Relaxed structures: Rb2KGaF6

In Rb2KGaF6, one K atom in 4 was replaced by Na, Cs or Tl. All runs used one cell of 40 atoms, in which the atoms and the lattice relaxed.

Na substituting for K in Rb2KGaF6 (Fm-3m), 1 in 4, relaxed in PBE (VASP):
{"group": "Pm-3m", "cell": {"a": 8.885}, "sites": [["F", "6e", 0, 0, 0.2171], ["F", "6f", 0.2236, 0.5, 0.5], ["F", "12h", 0, 0.2844, 0.5], ["Ga", "1a", 0, 0, 0], ["Ga", "3c", 0, 0.5, 0.5], ["K", "3d", 0, 0, 0.5], ["Na", "1b", 0.5, 0.5, 0.5], ["Rb", "8g", 0.2525, 0.2525, 0.2525]]}

Cs substituting for K in Rb2KGaF6 (Fm-3m), 1 in 4, relaxed in PBE (VASP):
{"group": "Pm-3m", "cell": {"a": 9.111}, "sites": [["Cs", "1b", 0.5, 0.5, 0.5], ["F", "6e", 0, 0, 0.2132], ["F", "6f", 0.2065, 0.5, 0.5], ["F", "12h", 0, 0.2849, 0.5], ["Ga", "1a", 0, 0, 0], ["Ga", "3c", 0, 0.5, 0.5], ["K", "3d", 0, 0, 0.5], ["Rb", "8g", 0.2468, 0.2468, 0.2468]]}

Tl substituting for K in Rb2KGaF6 (Fm-3m), 1 in 4, relaxed in PBE (VASP):
{"group": "Pm-3m", "cell": {"a": 9.033}, "sites": [["F", "6e", 0, 0, 0.2146], ["F", "6f", 0.2121, 0.5, 0.5], ["F", "12h", 0, 0.2848, 0.5], ["Ga", "1a", 0, 0, 0], ["Ga", "3c", 0, 0.5, 0.5], ["K", "3d", 0, 0, 0.5], ["Rb", "8g", 0.2489, 0.2489, 0.2489], ["Tl", "1b", 0.5, 0.5, 0.5]]}
